Relaxed structures: Sn2Ge3C

In Sn2Ge3C, every Sn atom was replaced by Si or Pb. Each began in the structure of Sn2Ge3C, and the atoms and the lattice relaxed within its symmetry.

Sn2Ge3C (P3m1), relaxed in PBEsol:
{"group": "P3m1", "cell": {"a": 3.95, "c": 9.886}, "sites": [["C", "1a", 0, 0, 0.7726], ["Ge", "1a", 0, 0, 0.9745], ["Ge", "1c", "2/3", "1/3", 0.0624], ["Ge", "1c", "2/3", "1/3", 0.3079], ["Sn", "1b", "1/3", "2/3", 0.4227], ["Sn", "1b", "1/3", "2/3", 0.71]]}

Sn2Ge3C (P3m1), relaxed in r2SCAN+SOC:
{"group": "P3m1", "cell": {"a": 3.966, "c": 9.88}, "sites": [["C", "1a", 0, 0, 0.7733], ["Ge", "1a", 0, 0, 0.9757], ["Ge", "1c", "2/3", "1/3", 0.0627], ["Ge", "1c", "2/3", "1/3", 0.3084], ["Sn", "1b", "1/3", "2/3", 0.4209], ["Sn", "1b", "1/3", "2/3", 0.7091]]}

Sn2Ge3C (P3m1), relaxed in HSE06:
{"group": "P3m1", "cell": {"a": 3.96, "c": 9.876}, "sites": [["C", "1a", 0, 0, 0.7728], ["Ge", "1a", 0, 0, 0.9751], ["Ge", "1c", "2/3", "1/3", 0.0627], ["Ge", "1c", "2/3", "1/3", 0.3092], ["Sn", "1b", "1/3", "2/3", 0.4214], ["Sn", "1b", "1/3", "2/3", 0.7088]]}

Si2Ge3C (P3m1), relaxed in r2SCAN:
{"group": "P3m1", "cell": {"a": 3.694, "c": 9.174}, "sites": [["C", "1a", 0, 0, 0.7483], ["Ge", "1a", 0, 0, 0.9668], ["Ge", "1c", "2/3", "1/3", 0.0732], ["Ge", "1c", "2/3", "1/3", 0.3372], ["Si", "1b", "1/3", "2/3", 0.4346], ["Si", "1b", "1/3", "2/3", 0.69]]}

Si2Ge3C (P3m1), relaxed in PBEsol:
{"group": "P3m1", "cell": {"a": 3.673, "c": 9.201}, "sites": [["C", "1a", 0, 0, 0.7467], ["Ge", "1a", 0, 0, 0.9641], ["Ge", "1c", "2/3", "1/3", 0.0743], ["Ge", "1c", "2/3", "1/3", 0.3372], ["Si", "1b", "1/3", "2/3", 0.4366], ["Si", "1b", "1/3", "2/3", 0.6912]]}

Si2Ge3C (P3m1), relaxed in r2SCAN+SOC:
{"group": "P3m1", "cell": {"a": 3.695, "c": 9.173}, "sites": [["C", "1a", 0, 0, 0.7483], ["Ge", "1a", 0, 0, 0.9668], ["Ge", "1c", "2/3", "1/3", 0.0732], ["Ge", "1c", "2/3", "1/3", 0.3372], ["Si", "1b", "1/3", "2/3", 0.4345], ["Si", "1b", "1/3", "2/3", 0.69]]}

Si2Ge3C (P3m1), relaxed in HSE06:
{"group": "P3m1", "cell": {"a": 3.687, "c": 9.182}, "sites": [["C", "1a", 0, 0, 0.7483], ["Ge", "1a", 0, 0, 0.9666], ["Ge", "1c", "2/3", "1/3", 0.0731], ["Ge", "1c", "2/3", "1/3", 0.3371], ["Si", "1b", "1/3", "2/3", 0.435], ["Si", "1b", "1/3", "2/3", 0.6899]]}

Pb2Ge3C (P3m1), relaxed in PBEsol:
{"group": "P3m1", "cell": {"a": 4.038, "c": 10.256}, "sites": [["C", "1a", 0, 0, 0.7827], ["Ge", "1a", 0, 0, 0.9751], ["Ge", "1c", "2/3", "1/3", 0.0591], ["Ge", "1c", "2/3", "1/3", 0.2959], ["Pb", "1b", "1/3", "2/3", 0.4211], ["Pb", "1b", "1/3", "2/3", 0.7162]]}

Pb2Ge3C (P3m1), relaxed in r2SCAN+SOC:
{"group": "P3m1", "cell": {"a": 4.057, "c": 10.223}, "sites": [["C", "1a", 0, 0, 0.783], ["Ge", "1a", 0, 0, 0.9761], ["Ge", "1c", "2/3", "1/3", 0.0597], ["Ge", "1c", "2/3", "1/3", 0.2975], ["Pb", "1b", "1/3", "2/3", 0.4191], ["Pb", "1b", "1/3", "2/3", 0.7145]]}

Pb2Ge3C (P3m1), relaxed in HSE06:
{"group": "P3m1", "cell": {"a": 4.055, "c": 10.195}, "sites": [["C", "1a", 0, 0, 0.7817], ["Ge", "1a", 0, 0, 0.9758], ["Ge", "1c", "2/3", "1/3", 0.0596], ["Ge", "1c", "2/3", "1/3", 0.2986], ["Pb", "1b", "1/3", "2/3", 0.4195], ["Pb", "1b", "1/3", "2/3", 0.7148]]}

Pb2Ge3C (P3m1), held on the lattice of Sn2Ge3C, relaxed in r2SCAN:
{"group": "P3m1", "cell": {"a": 3.967, "c": 9.884}, "sites": [["C", "1a", 0, 0, 0.7794], ["Ge", "1a", 0, 0, 0.9771], ["Ge", "1c", "2/3", "1/3", 0.0593], ["Ge", "1c", "2/3", "1/3", 0.2986], ["Pb", "1b", "1/3", "2/3", 0.4213], ["Pb", "1b", "1/3", "2/3", 0.7143]]}

Pb2Ge3C (P3m1), held on the lattice of Sn2Ge3C, relaxed in PBEsol:
{"group": "P3m1", "cell": {"a": 3.95, "c": 9.886}, "sites": [["C", "1a", 0, 0, 0.7784], ["Ge", "1a", 0, 0, 0.9761], ["Ge", "1c", "2/3", "1/3", 0.0587], ["Ge", "1c", "2/3", "1/3", 0.298], ["Pb", "1b", "1/3", "2/3", 0.4233], ["Pb", "1b", "1/3", "2/3", 0.7154]]}

Pb2Ge3C (P3m1), held on the lattice of Sn2Ge3C, relaxed in r2SCAN+SOC:
{"group": "P3m1", "cell": {"a": 3.966, "c": 9.88}, "sites": [["C", "1a", 0, 0, 0.779], ["Ge", "1a", 0, 0, 0.9771], ["Ge", "1c", "2/3", "1/3", 0.0595], ["Ge", "1c", "2/3", "1/3", 0.2997], ["Pb", "1b", "1/3", "2/3", 0.4213], ["Pb", "1b", "1/3", "2/3", 0.7135]]}

Pb2Ge3C (P3m1), held on the lattice of Sn2Ge3C, relaxed in HSE06:
{"group": "P3m1", "cell": {"a": 3.96, "c": 9.875}, "sites": [["C", "1a", 0, 0, 0.7779], ["Ge", "1a", 0, 0, 0.9766], ["Ge", "1c", "2/3", "1/3", 0.0596], ["Ge", "1c", "2/3", "1/3", 0.3006], ["Pb", "1b", "1/3", "2/3", 0.4216], ["Pb", "1b", "1/3", "2/3", 0.7138]]}
